Computed properties of Fe4AsPO11 (P1)

Fe4AsPO11 was derived from Fe4As2O11 (P-1) by replacing 50% of the As by P in an ordered pattern.

How was it computed?
r2SCAN: meta-GGA DFT (VASP), gave the structure
HSE06: hybrid DFT (VASP), at the r2SCAN geometry

Computing times, on virtual CPUs of a shared Intel Xeon server
Method | k-points | One run
r2SCAN (VASP) | 7×6×6 | not given
r2SCAN (GPAW) | 7×6×6 | 42 min on 8 CPUs
TM (VASP) | 7×6×6 | not given
HSE06 (VASP) | 4×3×3 | not given
PBEsol+DMFT (w2dynamics) | 8×6×6 | not given
One run is the wall time to compute the 17-atom cell from scratch, at fixed geometry with those k-points, plus any analysis of its bands, orbitals and charges, which differs between methods. DMFT's k-points and times are for primitive cells, which can have fewer atoms, and one run covers its bands and all the iterations of its loop.

The formation energy's elemental references include orthorhombic P. Bulk Fe4AsPO11 was computed with parallel spins. At its relaxed geometry under PBEsol, the lower of two antiparallel starts ends about 175 meV per magnetic atom lower, so the moment, gap and stability given are not the ground state's.

Where are the atoms?
The crystal is triclinic (P1). Its primitive cell in POSCAR format:
Fe4AsPO11
1.0
5.032 -0.0207 0.0054
-0.9633 6.386 -0.008
-1.8237 -2.4191 5.8177
O Fe P As
11 4 1 1
Direct
0.0033 0 0.0042
0.0889 0.7925 0.394
0.9232 0.2094 0.6333
0.2268 0.6689 0.7311
0.7864 0.3451 0.261
0.2647 0.4716 0.0461
0.741 0.5286 0.9553
0.389 0.2769 0.4567
0.5777 0.7322 0.5398
0.4527 0.0702 0.7734
0.541 0.906 0.2068
0.1082 0.7489 0.0224
0.8922 0.2434 0.965
0.3439 0.3736 0.7488
0.6654 0.6332 0.2623
0.3356 0.8161 0.6085
0.6599 0.1833 0.3911

What does the calculation predict?
Method | Band gap (eV) | Formation energy (eV/atom) | Spin moment per atom (μB) | Volume per atom (Å³)
r2SCAN | 0.36 | −1.723 | 1.18 | 10.99
HSE06 | 2.36 | n/a | 1.18 | n/a

In r2SCAN the valence edge is mainly O p and Fe d; the conduction edge is mainly Fe d. Dynamical mean-field theory (PBEsol+DMFT in w2dynamics; U = 7.2 eV and J = 0.82 eV on Fe d; a static U of 2 eV on As p and 8 eV on O p and 2 eV on P p) describes the paramagnet at 600 K. Such results depend on U and J, and a gap is typically 0.6 eV off. The paramagnet is an insulator, whose states are 40% Fe d just below the gap and 87% just above. It has a gap of about 3.9 eV and unscreened d moments of up to 4.7 μB.

What is known of its stability?
At 0 K, the machine-learned potential SevenNet-l3i5 finds no imaginary vibration in a supercell of 34 atoms. Its r2SCAN energy of mixing from Fe4As2O11 and Fe4P2O11 in the P-1 structure is +4 meV/atom.